Relaxed structures: ZrN

In strained ZrN, one Zr atom in 16 was replaced by Mo, Hf or W. All runs used one cell of 32 atoms, in which the atoms and the lattice normal to the strained plane relaxed.

Mo substituting for Zr in ZrN (I4/mmm), under -0.75% of biaxial strain in the (001) plane, 1 in 16, relaxed in PBE (Quantum ESPRESSO):
{"group": "I4/mmm", "cell": {"a": 9.119, "c": 9.17}, "sites": [["Mo", "2a", 0, 0, 0], ["N", "4d", 0, 0.5, 0.25], ["N", "4e", 0, 0, 0.2515], ["N", "8f", 0.25, 0.25, 0.25], ["N", "8i", 0, 0.2514, 0], ["N", "8j", 0, 0.25, 0.5], ["Zr", "2b", 0, 0, 0.5], ["Zr", "4c", 0, 0.5, 0], ["Zr", "8h", 0.2485, 0.2485, 0], ["Zr", "16n", 0, 0.2486, 0.2485]]}

Hf substituting for Zr in ZrN (I4/mmm), under -0.75% of biaxial strain in the (001) plane, 1 in 16, relaxed in PBE (Quantum ESPRESSO):
{"group": "I4/mmm", "cell": {"a": 9.119, "c": 9.214}, "sites": [["Hf", "2a", 0, 0, 0], ["N", "4d", 0, 0.5, 0.25], ["N", "4e", 0, 0, 0.246], ["N", "8f", 0.25, 0.25, 0.25], ["N", "8i", 0, 0.2462, 0], ["N", "8j", 0, 0.2501, 0.5], ["Zr", "2b", 0, 0, 0.5], ["Zr", "4c", 0, 0.5, 0], ["Zr", "8h", 0.2492, 0.2492, 0.5], ["Zr", "16n", 0, 0.2508, 0.251]]}

W substituting for Zr in ZrN (I4/mmm), under -0.75% of biaxial strain in the (001) plane, 1 in 16, relaxed in PBE (Quantum ESPRESSO):
{"group": "I4/mmm", "cell": {"a": 9.119, "c": 9.166}, "sites": [["N", "4d", 0, 0.5, 0.25], ["N", "4e", 0, 0, 0.249], ["N", "8f", 0.25, 0.25, 0.25], ["N", "8i", 0, 0.2489, 0], ["N", "8j", 0, 0.2499, 0.5], ["W", "2a", 0, 0, 0], ["Zr", "2b", 0, 0, 0.5], ["Zr", "4c", 0, 0.5, 0], ["Zr", "8h", 0.2488, 0.2488, 0], ["Zr", "16n", 0, 0.2489, 0.2488]]}
